Tetragonal Au2AgSb2Sn from first principles

Au2AgSb2Sn was built from Au2AgIn2Sn (P-4m2; itself made from AuIn2 by substitution) by replacing In by Sb.

The geometry is from r2SCAN (our DFT code, 500 eV cutoff) under symmetry constraints. Values from PBEsol (our DFT code) follow a separate relaxation.

Computing times, on virtual CPUs of a shared AMD EPYC server
Method | k-points | One run
r2SCAN (our DFT code) | 8×8×6 | 93 s on 1 CPU
PBEsol (our DFT code) | 8×8×6 | 75 s on 1 CPU
LAK (VASP) | 8×8×6 | not given
HSE06 (our DFT code) | 7×7×5 | 53 s on 6 CPUs
One run is the wall time to compute the 6-atom cell from scratch, at fixed geometry with those k-points, plus any analysis of its bands, orbitals and charges, which differs between methods.

The plasma energy is the unscreened one, from the bands' slopes on the Fermi surface, which was sampled on a fine grid of its own, and not on the k-mesh. It is not the plasmon's energy, which is shifted by transitions between bands. Among metals that have been measured, Drude fits to optical data mostly come within 10% of such values for simple and noble metals. They are up to about 40% lower for transition metals and their compounds, and lower still for strongly correlated ones. The mean over directions is a root mean square. Spin-orbit coupling can matter with Au: in tests on metals with 5d elements, it lowered the plasma energy by 5% typically and 17% at most. The product ρλ of resistivity and mean free path follows from the Fermi surface alone, which was sampled on a fine grid of its own, and not on the k-mesh. It assumes one mean free path λ for all electrons, and gives neither ρ nor λ by itself. The smaller it is, the less resistivity a thin film's or wire's surfaces add. As a guide to real films it is rough: among metals that have been measured, fits to resistivity against thickness match it for some, and are larger for most, at times tenfold. The mean over directions is a harmonic one. Spin-orbit coupling can matter with Au: in tests on W and Pt, it raised ρλ by 10 to 25%.

The crystal is tetragonal (P-4m2). Its primitive cell in JSON:
{"lattice_angstrom": [[4.6253, 0.0, 0.0], [0.0, 4.6253, 0.0], [0.0, 0.0, 6.8326]], "species": ["Ag", "Sb", "Sb", "Sn", "Au", "Au"], "fractional": [[0.0, 0.0, 0.5], [0.5, 0.5, 0.5], [0.5, 0.5, 0.0], [0.0, 0.0, 0.0], [0.5, 0.0, 0.7488], [0.0, 0.5, 0.2512]]}

Method | Formation energy (eV/atom) | Volume per atom (Å³) | Drude plasma energy (mean over directions), in eV | Resistivity times mean free path, ρλ (mean over directions), in 10⁻¹⁶ Ω m²
r2SCAN | 0.036 | 24.36 | 5.04 | 17.9
PBEsol | −0.014 | 23.73 | 5.15 | 15.6

It has no band gap in r2SCAN. It has none in HSE06 either.

At 0 K, PBEsol finds an imaginary vibration in a supercell of 108 atoms, which may only come from too few k-points. In r2SCAN it is unstable against its elements.